Relaxed structures: TiO2

In TiO2, every Ti atom was replaced by Zr, Sn or Hf. Each began in the structure of TiO2, and the atoms and the lattice relaxed within its symmetry.

SnO2 (I41/amd), held on the lattice of TiO2, relaxed in PBEsol (VASP):
{"group": "I4_1/amd", "origin": 2, "cell": {"a": 3.773, "c": 9.564}, "sites": [["O", "8e", 0, 0.25, 0.0867], ["Sn", "4a", 0, 0.25, 0.875]]}

SnO2 (I41/amd), held on the lattice of TiO2, relaxed in r2SCAN (our DFT code):
{"group": "I4_1/amd", "origin": 2, "cell": {"a": 3.778, "c": 9.584}, "sites": [["O", "8e", 0, 0.25, 0.0863], ["Sn", "4a", 0, 0.25, 0.875]]}
